Relaxed structures: CaMg2Bi2

Biaxial strain was applied to CaMg2Bi2 in the (0001) plane. Positive strain is tensile. The atoms and the rest of the lattice relaxed, so that the only stress is the imposed one.

CaMg2Bi2 (P-3m1), relaxed in r2SCAN (VASP):
{"group": "P-3m1", "cell": {"a": 4.747, "c": 7.704}, "sites": [["Bi", "2d", "1/3", "2/3", 0.7572], ["Ca", "1a", 0, 0, 0], ["Mg", "2d", "1/3", "2/3", 0.3718]]}

CaMg2Bi2 (P-3m1), relaxed in vdW-DF3-opt2 (Quantum ESPRESSO):
{"group": "P-3m1", "cell": {"a": 4.74, "c": 7.633}, "sites": [["Bi", "2d", "1/3", "2/3", 0.7616], ["Ca", "1a", 0, 0, 0], ["Mg", "2d", "1/3", "2/3", 0.371]]}

CaMg2Bi2 (P-3m1), relaxed in LDA (SIESTA):
{"group": "P-3m1", "cell": {"a": 4.694, "c": 7.494}, "sites": [["Bi", "2d", "1/3", "2/3", 0.7656], ["Ca", "1a", 0, 0, 0], ["Mg", "2d", "1/3", "2/3", 0.3708]]}

CaMg2Bi2 (P-3m1), -1.5% biaxial strain in the (0001) plane, relaxed in r2SCAN (VASP):
{"group": "P-3m1", "cell": {"a": 4.676, "c": 7.77}, "sites": [["Bi", "2d", "1/3", "2/3", 0.7568], ["Ca", "1a", 0, 0, 0], ["Mg", "2d", "1/3", "2/3", 0.3738]]}

CaMg2Bi2 (P-3m1), -1.5% biaxial strain in the (0001) plane, relaxed in PBEsol (VASP):
{"group": "P-3m1", "cell": {"a": 4.664, "c": 7.669}, "sites": [["Bi", "2d", "1/3", "2/3", 0.762], ["Ca", "1a", 0, 0, 0], ["Mg", "2d", "1/3", "2/3", 0.3736]]}

CaMg2Bi2 (P-3m1), -1.5% biaxial strain in the (0001) plane, relaxed in vdW-DF3-opt2 (Quantum ESPRESSO):
{"group": "P-3m1", "cell": {"a": 4.669, "c": 7.706}, "sites": [["Bi", "2d", "1/3", "2/3", 0.7611], ["Ca", "1a", 0, 0, 0], ["Mg", "2d", "1/3", "2/3", 0.3734]]}

CaMg2Bi2 (P-3m1), -1.5% biaxial strain in the (0001) plane, relaxed in LDA (SIESTA):
{"group": "P-3m1", "cell": {"a": 4.623, "c": 7.572}, "sites": [["Bi", "2d", "1/3", "2/3", 0.7649], ["Ca", "1a", 0, 0, 0], ["Mg", "2d", "1/3", "2/3", 0.3733]]}

CaMg2Bi2 (P-3m1), -0.75% biaxial strain in the (0001) plane, relaxed in r2SCAN (VASP):
{"group": "P-3m1", "cell": {"a": 4.712, "c": 7.736}, "sites": [["Bi", "2d", "1/3", "2/3", 0.757], ["Ca", "1a", 0, 0, 0], ["Mg", "2d", "1/3", "2/3", 0.3727]]}

CaMg2Bi2 (P-3m1), -0.75% biaxial strain in the (0001) plane, relaxed in PBEsol (VASP):
{"group": "P-3m1", "cell": {"a": 4.699, "c": 7.631}, "sites": [["Bi", "2d", "1/3", "2/3", 0.7623], ["Ca", "1a", 0, 0, 0], ["Mg", "2d", "1/3", "2/3", 0.3723]]}

CaMg2Bi2 (P-3m1), -0.75% biaxial strain in the (0001) plane, relaxed in vdW-DF3-opt2 (Quantum ESPRESSO):
{"group": "P-3m1", "cell": {"a": 4.704, "c": 7.669}, "sites": [["Bi", "2d", "1/3", "2/3", 0.7613], ["Ca", "1a", 0, 0, 0], ["Mg", "2d", "1/3", "2/3", 0.3722]]}

CaMg2Bi2 (P-3m1), -0.75% biaxial strain in the (0001) plane, relaxed in LDA (SIESTA):
{"group": "P-3m1", "cell": {"a": 4.659, "c": 7.533}, "sites": [["Bi", "2d", "1/3", "2/3", 0.7652], ["Ca", "1a", 0, 0, 0], ["Mg", "2d", "1/3", "2/3", 0.372]]}

CaMg2Bi2 (P-3m1), +0.75% biaxial strain in the (0001) plane, relaxed in r2SCAN (VASP):
{"group": "P-3m1", "cell": {"a": 4.783, "c": 7.67}, "sites": [["Bi", "2d", "1/3", "2/3", 0.7575], ["Ca", "1a", 0, 0, 0], ["Mg", "2d", "1/3", "2/3", 0.3708]]}

CaMg2Bi2 (P-3m1), +0.75% biaxial strain in the (0001) plane, relaxed in PBEsol (VASP):
{"group": "P-3m1", "cell": {"a": 4.77, "c": 7.553}, "sites": [["Bi", "2d", "1/3", "2/3", 0.763], ["Ca", "1a", 0, 0, 0], ["Mg", "2d", "1/3", "2/3", 0.3698]]}

CaMg2Bi2 (P-3m1), +0.75% biaxial strain in the (0001) plane, relaxed in vdW-DF3-opt2 (Quantum ESPRESSO):
{"group": "P-3m1", "cell": {"a": 4.776, "c": 7.596}, "sites": [["Bi", "2d", "1/3", "2/3", 0.7619], ["Ca", "1a", 0, 0, 0], ["Mg", "2d", "1/3", "2/3", 0.3699]]}

CaMg2Bi2 (P-3m1), +0.75% biaxial strain in the (0001) plane, relaxed in LDA (SIESTA):
{"group": "P-3m1", "cell": {"a": 4.729, "c": 7.457}, "sites": [["Bi", "2d", "1/3", "2/3", 0.7659], ["Ca", "1a", 0, 0, 0], ["Mg", "2d", "1/3", "2/3", 0.3696]]}

CaMg2Bi2 (P-3m1), +1.5% biaxial strain in the (0001) plane, relaxed in r2SCAN (VASP):
{"group": "P-3m1", "cell": {"a": 4.819, "c": 7.637}, "sites": [["Bi", "2d", "1/3", "2/3", 0.7577], ["Ca", "1a", 0, 0, 0], ["Mg", "2d", "1/3", "2/3", 0.3698]]}

CaMg2Bi2 (P-3m1), +1.5% biaxial strain in the (0001) plane, relaxed in PBEsol (VASP):
{"group": "P-3m1", "cell": {"a": 4.806, "c": 7.513}, "sites": [["Bi", "2d", "1/3", "2/3", 0.7634], ["Ca", "1a", 0, 0, 0], ["Mg", "2d", "1/3", "2/3", 0.3685]]}

CaMg2Bi2 (P-3m1), +1.5% biaxial strain in the (0001) plane, relaxed in vdW-DF3-opt2 (Quantum ESPRESSO):
{"group": "P-3m1", "cell": {"a": 4.811, "c": 7.56}, "sites": [["Bi", "2d", "1/3", "2/3", 0.7622], ["Ca", "1a", 0, 0, 0], ["Mg", "2d", "1/3", "2/3", 0.3688]]}

CaMg2Bi2 (P-3m1), +1.5% biaxial strain in the (0001) plane, relaxed in LDA (SIESTA):
{"group": "P-3m1", "cell": {"a": 4.764, "c": 7.418}, "sites": [["Bi", "2d", "1/3", "2/3", 0.7663], ["Ca", "1a", 0, 0, 0], ["Mg", "2d", "1/3", "2/3", 0.3683]]}

CaMg2Bi2 (P-3m1), +1.5% biaxial strain in the (0001) plane, other dimensions held, relaxed in r2SCAN (VASP):
{"group": "P-3m1", "cell": {"a": 4.819, "c": 7.703}, "sites": [["Bi", "2d", "1/3", "2/3", 0.7568], ["Ca", "1a", 0, 0, 0], ["Mg", "2d", "1/3", "2/3", 0.3706]]}

CaMg2Bi2 (P-3m1), +1.5% biaxial strain in the (0001) plane, other dimensions held, relaxed in PBEsol (VASP):
{"group": "P-3m1", "cell": {"a": 4.806, "c": 7.592}, "sites": [["Bi", "2d", "1/3", "2/3", 0.7623], ["Ca", "1a", 0, 0, 0], ["Mg", "2d", "1/3", "2/3", 0.3696]]}

CaMg2Bi2 (P-3m1), +1.5% biaxial strain in the (0001) plane, other dimensions held, relaxed in vdW-DF3-opt2 (Quantum ESPRESSO):
{"group": "P-3m1", "cell": {"a": 4.811, "c": 7.633}, "sites": [["Bi", "2d", "1/3", "2/3", 0.7612], ["Ca", "1a", 0, 0, 0], ["Mg", "2d", "1/3", "2/3", 0.3696]]}

CaMg2Bi2 (P-3m1), +1.5% biaxial strain in the (0001) plane, other dimensions held, relaxed in LDA (SIESTA):
{"group": "P-3m1", "cell": {"a": 4.764, "c": 7.495}, "sites": [["Bi", "2d", "1/3", "2/3", 0.7651], ["Ca", "1a", 0, 0, 0], ["Mg", "2d", "1/3", "2/3", 0.3693]]}
